Relaxed structures: Sr2AgAuBi2

In Sr2AgAuBi2, every Bi atom was replaced by P, As or Sb. Each began in the structure of Sr2AgAuBi2, and the atoms and the lattice relaxed within its symmetry.

Sr2AgAuSb2 (P-6m2), held on the lattice of Sr2AgAuBi2, relaxed in PBE (GPAW):
{"group": "P-6m2", "cell": {"a": 4.917, "c": 8.846}, "sites": [["Ag", "1a", 0, 0, 0], ["Au", "1d", "1/3", "2/3", 0.5], ["Sb", "1b", 0, 0, 0.5], ["Sb", "1c", "1/3", "2/3", 0], ["Sr", "2i", "2/3", "1/3", 0.251]]}
